Crystal record: RbIBr (C2/m)

RbIBr was derived from RbICl (P-1) by replacing Cl by Br.

We optimised the atoms and lattice with plane-wave r2SCAN in our DFT code, keeping the symmetry. We then ran the hybrid HSE06 (Quantum ESPRESSO) on the result.

Computing times, on virtual CPUs of a shared AMD EPYC server
Method | k-points | One run
r2SCAN (our DFT code) | 6×6×2 | 69 s on 1 CPU
r2SCAN+D3(BJ) (our DFT code) | 6×6×2 | 77 s on 1 CPU
SCAN0 (VASP) | 3×3×1 | not given
HSE06 (Quantum ESPRESSO) | 3×3×1 | not given
HSE06+BSE (VASP) | 7×7×3 | not given
One run is the wall time to compute the 6-atom cell from scratch, at fixed geometry with those k-points, plus any analysis of its bands, orbitals and charges, which differs between methods. The time of a method with +BSE in its name includes its semilocal bands and screening, but not the run whose gap it borrows.

The HSE06 k-mesh misses a band edge, which was reached by a step of 0.33 eV along the r2SCAN bands. Spin-orbit coupling is left out of the properties listed below, though the crystal holds I. The formation energy's elemental references include the Br2 molecule and the I2 molecule.

Band gap (eV): r2SCAN gives 2.26, HSE06 gives 2.92
Formation energy (eV/atom): r2SCAN gives −1.473
Volume per atom (Å³): r2SCAN gives 45.83
Mean static permittivity: r2SCAN gives 8.3

In r2SCAN the gap is nearly direct; the valence edge is mainly I p; the conduction edge is mainly I p. SCAN0 typically makes a semiconductor's gap 0.7 eV too wide. The hybrid SCAN0 in the program VASP disagrees on the band gap, giving 3.92 eV. The machine-learned potential MACE-MPA-0 disagrees on the volume per atom, giving 49.38 Å³. Rev-vdW-DF2 in the program VASP has no result, as it relaxes the crystal to another structure. Local-orbital LDA in the program SIESTA has no result, as it relaxes the crystal to another structure. Excitons were added by the Bethe-Salpeter equation (HSE06+BSE, in VASP), on r2SCAN bands moved rigidly to the gap of HSE06. In tests, such excitons' binding energies lay 10 to 90% above those of published calculations. The ions are held still. In a polar crystal their screening weakens the real binding, at times severalfold if it is well under 1 eV. In HSE06+BSE, the lowest direct exciton's binding energy is 1.86 eV. The binding energy counts from the smallest direct gap, and that exciton is dark or weak.

At 0 K, r2SCAN finds no imaginary vibration at the zone centre.

The crystal is monoclinic (C2/m). Its primitive cell in JSON:
{"lattice_angstrom": [[4.8423, -0.0037, 0.0152], [0.0041, 4.8319, -0.1386], [2.3844, 0.2467, 11.753]], "species": ["Br", "Br", "Rb", "Rb", "I", "I"], "fractional": [[0.313, 0.2382, 0.874], [0.687, 0.7618, 0.126], [0.1655, 0.2561, 0.1691], [0.8345, 0.7439, 0.8309], [0.4439, 0.4082, 0.6122], [0.5561, 0.5918, 0.3878]]}